Tetragonal TlCoRhF6 from first principles

The starting structure is that of LiZnRhF6 (P42nm), with Zn replaced by Co, and Li replaced by Tl.

Method
VASP relaxed the atoms and the lattice in PBE+U, with PBE PAW potentials (F, Co, Rh_pv, Tl_d), a 520 eV cutoff, Gaussian smearing of 0.05 eV, U = 3.32 eV on Co d and 4×4×2 k-points along the computed cell's own vectors. r2SCAN was run once at that geometry, with no U, from the same starting spins. The spins are collinear and spin–orbit coupling is left out, so no moment has an orbital part. An atom's moment is the part within a sphere round it, so the atoms' moments needn't add up to the cell's. In a test, such moments on V to Ni lay typically 0.2 to 0.4 μB from measured ordered moments. In a test, a search of spin orders like the one below ended with antiparallel spins for three in four known antiferromagnets, and with parallel ones for seven in eight ferromagnets.

Computing times, on virtual CPUs of a shared Intel Xeon server
Method | k-points | Work | Runs | Total CPU time
PBE+U (VASP) | 4×4×2 | 1 cell of 18 atoms, relaxed | 3 | 2.4 h
r2SCAN (VASP) | 4×4×2 | 1 cell of 18 atoms, fixed geometry | 1 | 4.6 h
A total includes any relaxation, mostly from another method's geometry, and further runs for band edges, spin states, other properties or references, whose cells and meshes can differ.

The PBE+U formation energy is against the pure elements, each relaxed by the same method but with no U on Co. It includes the fitted corrections of Wang et al. (2021) that the Materials Project uses: −0.462 eV for each F and −1.638 eV for each Co. In a test on known compounds, such values lay typically 0.05 eV per atom from measured enthalpies, and over 0.18 in one case of ten. It doesn't show whether the crystal is stable against other compounds.

Results
Net spin moment of the 18-atom cell: PBE+U gives 6.00 μB, r2SCAN gives 6.00 μB
Formation energy: PBE+U gives −1.956 eV/atom
Volume: PBE+U gives 15.33 Å³ per atom

In PBE+U the state given has parallel spins, and a gap at the computed k-points. Its spins started with sizes of 4 μB on Co and 1 μB on Rh. The crystal was first relaxed from a start with parallel spins, and one other pattern of signs was then tried at that geometry. The first state is the one given. The other had antiparallel spins that cancel, and lay within 1 meV per atom of Co of it, above or below. So small a difference leaves the true order open. The relaxation kept the symmetry of the atoms and their starting spins. Any distortions of under 0.02 Å were then averaged out.

Structure
The crystal is tetragonal (P42nm). Its 18-atom cell in POSCAR format:
TlCoRhF6
1.0
5.2645 0 0
0 5.2645 0
0 0 9.9561
F Co Rh Tl
12 2 2 2
Direct
0.1624 0.8376 0.4898
0.8376 0.1624 0.4898
0.3376 0.3376 0.9898
0.6624 0.6624 0.9898
0.2262 0.7738 0.203
0.7738 0.2262 0.203
0.2738 0.2738 0.703
0.7262 0.7262 0.703
0.7714 0.2286 0.8078
0.2286 0.7714 0.8078
0.7286 0.7286 0.3078
0.2714 0.2714 0.3078
0.5 0.5 0.1681
0 0 0.6681
0.5 0.5 0.8285
0 0 0.3285
0.5 0.5 0.5021
0 0 0.0021

Spin moments in μB, in the same order of atoms:
PBE+U: 0.02 0.02 0.02 0.02 0.02 0.02 0.02 0.02 0.02 0.02 0.02 0.02 2.79 2.79 0.03 0.03 0.01 0.01
r2SCAN: 0.03 0.03 0.03 0.03 0.03 0.03 0.03 0.03 0.02 0.02 0.02 0.02 2.76 2.76 0.03 0.03 0.01 0.01